Relaxed structures: Co6ZnGeC2

Biaxial strain was applied to Co6ZnGeC2 in the (001) plane. Positive strain is tensile. Indices refer to the conventional cell of the ordered crystal (P4/mmm). The atoms and the rest of the lattice relaxed, so that the only stress is the imposed one.

Co6ZnGeC2 (P4/mmm), -1.6% biaxial strain in the (001) plane, relaxed in LDA:
{"group": "P4/mmm", "cell": {"a": 3.59, "c": 7.41}, "sites": [["C", "2h", 0.5, 0.5, 0.2436], ["Co", "1c", 0.5, 0.5, 0], ["Co", "1d", 0.5, 0.5, 0.5], ["Co", "4i", 0, 0.5, 0.2649], ["Ge", "1b", 0, 0, 0.5], ["Zn", "1a", 0, 0, 0]]}

Co6ZnGeC2 (P4/mmm), -0.8% biaxial strain in the (001) plane, relaxed in LDA:
{"group": "P4/mmm", "cell": {"a": 3.619, "c": 7.363}, "sites": [["C", "2h", 0.5, 0.5, 0.2446], ["Co", "1c", 0.5, 0.5, 0], ["Co", "1d", 0.5, 0.5, 0.5], ["Co", "4i", 0, 0.5, 0.2641], ["Ge", "1b", 0, 0, 0.5], ["Zn", "1a", 0, 0, 0]]}

Co6ZnGeC2 (P4/mmm), +0.8% biaxial strain in the (001) plane, relaxed in LDA:
{"group": "P4/mmm", "cell": {"a": 3.678, "c": 7.283}, "sites": [["C", "2h", 0.5, 0.5, 0.246], ["Co", "1c", 0.5, 0.5, 0], ["Co", "1d", 0.5, 0.5, 0.5], ["Co", "4i", 0, 0.5, 0.2632], ["Ge", "1b", 0, 0, 0.5], ["Zn", "1a", 0, 0, 0]]}

Co6ZnGeC2 (P4/mmm), +1.6% biaxial strain in the (001) plane, relaxed in LDA:
{"group": "P4/mmm", "cell": {"a": 3.707, "c": 7.248}, "sites": [["C", "2h", 0.5, 0.5, 0.2465], ["Co", "1c", 0.5, 0.5, 0], ["Co", "1d", 0.5, 0.5, 0.5], ["Co", "4i", 0, 0.5, 0.2629], ["Ge", "1b", 0, 0, 0.5], ["Zn", "1a", 0, 0, 0]]}

Co6ZnGeC2 (P4/mmm), +1.6% biaxial strain in the (001) plane, other dimensions held, relaxed in LDA:
{"group": "P4/mmm", "cell": {"a": 3.707, "c": 7.321}, "sites": [["C", "2h", 0.5, 0.5, 0.2462], ["Co", "1c", 0.5, 0.5, 0], ["Co", "1d", 0.5, 0.5, 0.5], ["Co", "4i", 0, 0.5, 0.2637], ["Ge", "1b", 0, 0, 0.5], ["Zn", "1a", 0, 0, 0]]}
